Computed properties of Zr4Co2FeNiIn2 (Amm2)

This crystal was modelled from Zr2CoNiIn (Cmmm; itself made from Zr2Co2In by substitution) by replacing 50% of the Ni by Fe in an ordered pattern.

Method
VASP relaxed the cell in PBEsol, with PBE PAW potentials (Fe, Co, Ni, Zr_sv, In_d), a 450 eV cutoff, Gaussian smearing of 0.1 eV. A copy was also relaxed with the machine-learned potential PET-OMat-S.

Computing times, on virtual CPUs of a shared server
Method | k-points | One run
PBEsol (VASP) | 5×5×10 | not given
r2SCAN (GPAW) | 5×5×10 | 8.9 min on 8 CPUs
PET-OMat-S | n/a | under 1 s on 1 CPU
One run is the wall time to compute the 10-atom cell from scratch, at fixed geometry with those k-points, plus any analysis of its bands, orbitals and charges, which differs between methods.

The density of states is a broadened average over interpolated bands, and can be 20% or more from the value at the Fermi level itself. The properties listed below are for a state with no moment on Co, Fe or Ni.

Structure
data_Zr4Co2FeNiIn2
_symmetry_space_group_name_H-M 'Amm2'
_symmetry_Int_Tables_number 38
_cell_length_a 3.264
_cell_length_b 10.032
_cell_length_c 10.085
_cell_angle_alpha 90
_cell_angle_beta 90
_cell_angle_gamma 90
loop_
_atom_site_label
_atom_site_fract_x
_atom_site_fract_y
_atom_site_fract_z
Co1 0 0.3733 0.0018
Fe1 0 0 0.8784
Ni1 0 0 0.1292
Zr1 0.5 0.3297 0.492
Zr2 0.5 0 0.6722
Zr3 0.5 0 0.3391
In1 0 0.2472 0.2467

Stability
At 0 K, PET-OMat-S finds no imaginary vibration in a supercell of 40 atoms. Its PBEsol energy of mixing from Zr2CoNiIn and Zr2CoFeIn in the Cmmm structure is +8 meV/atom.

Properties
Property | Method and value
Formation energy (eV/atom) | PBEsol gives −0.392, PET-OMat-S gives −0.357
Volume per atom (Å³) | PBEsol gives 16.51, PET-OMat-S gives 17.20
Bulk modulus (GPa) | PET-OMat-S gives 123
Density of states within 0.4 eV of E_F (states/eV per atom) | PBEsol gives 0.91

It has no band gap in PBEsol, and the states at the Fermi level are mainly Co d, Zr d and Fe d.